Relaxed structures: PdNiTe4

Superlattices of PdNiTe4 and PdNiSe4 were built with (010) interfaces. Each has n planes of Te and then n of Se, and n was varied. Indices refer to the conventional cell of the ordered crystal (P2/m). On the hexagonal axes of the simpler crystal in which Ni and Pd aren't told apart, (010) is of the type {11-20}. Each stands free: its atoms and lattice relaxed, so the two kinds of layer share one in-plane lattice. The two pure crystals are given unstrained, in the same structure.

PdNiTe4 (P2/m), relaxed in PBEsol (Quantum ESPRESSO):
{"group": "P2/m", "cell": {"a": 5.089, "b": 3.936, "c": 6.877, "beta": 90.28}, "sites": [["Ni", "1f", 0, 0.5, 0.5], ["Pd", "1a", 0, 0, 0], ["Te", "2m", 0.2576, 0, 0.3445], ["Te", "2n", 0.2668, 0.5, 0.8195]]}
